Relaxed structures: Ge2SSe

Biaxial strain was applied to a sheet of Ge2SSe in its plane. Positive strain is tensile. Only the atoms relaxed in the strained cells.

A sheet of Ge2SSe, relaxed in PBEsol (GPAW):
4
Lattice="3.8476 0 0 0 4.0383 0 0 0 15.7275" pbc="T T F"
S 2.886 1.949 6.685
Ge 0.962 3.605 6.676
Ge 2.886 1.712 9.044
Se 0.962 3.946 9.169

A sheet of Ge2SSe, relaxed in rev-vdW-DF2 (VASP):
4
Lattice="3.8742 0 0 0 4.212 0 0 0 15.7275" pbc="T T F"
Ge 0.969 3.719 6.622
S 2.906 2.068 6.71
Ge 2.906 1.75 9.099
Se 0.969 4.158 9.143

A sheet of Ge2SSe, relaxed in PBE (CP2K) (doubtful: it relaxed to a cell whose proportions differ from the given one's by over 8%):
4
Lattice="3.8241 0 0 0 4.4654 0 0 0 15.7275" pbc="T T F"
Ge 0.956 3.885 6.581
S 2.868 2.255 6.765
Se 0.956 0.007 9.085
Ge 2.868 1.785 9.143

A sheet of Ge2SSe, +0.5% biaxial strain in its plane, relaxed in PBEsol (GPAW):
4
Lattice="3.8671 0 0 0 4.0582 0 0 0 15.7275" pbc="T T F"
S 2.9 1.966 6.69
Ge 0.967 3.615 6.675
Ge 2.9 1.714 9.046
Se 0.967 3.973 9.163

A sheet of Ge2SSe, +0.5% biaxial strain in its plane, relaxed in rev-vdW-DF2 (VASP):
4
Lattice="3.8934 0 0 0 4.2331 0 0 0 15.7275" pbc="T T F"
Ge 0.973 3.731 6.622
S 2.92 2.085 6.715
Ge 2.92 1.752 9.1
Se 0.973 4.185 9.137

A sheet of Ge2SSe, +0.5% biaxial strain in its plane, relaxed in PBE (CP2K) (doubtful: it relaxed to a cell whose proportions differ from the given one's by over 8%):
4
Lattice="3.8429 0 0 0 4.4885 0 0 0 15.7275" pbc="T T F"
Ge 0.961 3.899 6.582
S 2.882 2.273 6.768
Se 0.961 0.013 9.081
Ge 2.882 1.788 9.142

A sheet of Ge2SSe, +1% biaxial strain in its plane, relaxed in PBEsol (GPAW):
4
Lattice="3.8864 0 0 0 4.0784 0 0 0 15.7275" pbc="T T F"
S 2.915 1.983 6.695
Ge 0.972 3.625 6.674
Ge 2.915 1.717 9.048
Se 0.972 3.999 9.158

A sheet of Ge2SSe, +1% biaxial strain in its plane, relaxed in rev-vdW-DF2 (VASP):
4
Lattice="3.9128 0 0 0 4.2541 0 0 0 15.7275" pbc="T T F"
Ge 0.978 3.743 6.621
S 2.935 2.102 6.72
Ge 2.935 1.755 9.102
Se 0.978 4.212 9.131

A sheet of Ge2SSe, +1% biaxial strain in its plane, relaxed in PBE (CP2K) (doubtful: it relaxed to a cell whose proportions differ from the given one's by over 8%):
4
Lattice="3.862 0 0 0 4.5109 0 0 0 15.7275" pbc="T T F"
Ge 0.966 3.912 6.582
S 2.897 2.291 6.773
Se 0.966 0.02 9.076
Ge 2.897 1.791 9.143

A sheet of Ge2SSe, +2% biaxial strain in its plane, relaxed in PBEsol (GPAW):
4
Lattice="3.9249 0 0 0 4.1188 0 0 0 15.7275" pbc="T T F"
S 2.944 2.017 6.704
Ge 0.981 3.646 6.672
Ge 2.944 1.72 9.051
Se 0.981 4.053 9.147

A sheet of Ge2SSe, +2% biaxial strain in its plane, relaxed in rev-vdW-DF2 (VASP):
4
Lattice="3.9515 0 0 0 4.2963 0 0 0 15.7275" pbc="T T F"
Ge 0.988 3.766 6.619
S 2.964 2.137 6.73
Ge 2.964 1.759 9.105
Se 0.988 4.267 9.12

A sheet of Ge2SSe, +2% biaxial strain in its plane, relaxed in PBE (CP2K) (doubtful: it relaxed to a cell whose proportions differ from the given one's by over 8%):
4
Lattice="3.9003 0 0 0 4.5555 0 0 0 15.7275" pbc="T T F"
Ge 0.975 3.938 6.583
S 2.925 2.326 6.783
Se 0.975 0.032 9.064
Ge 2.925 1.797 9.143
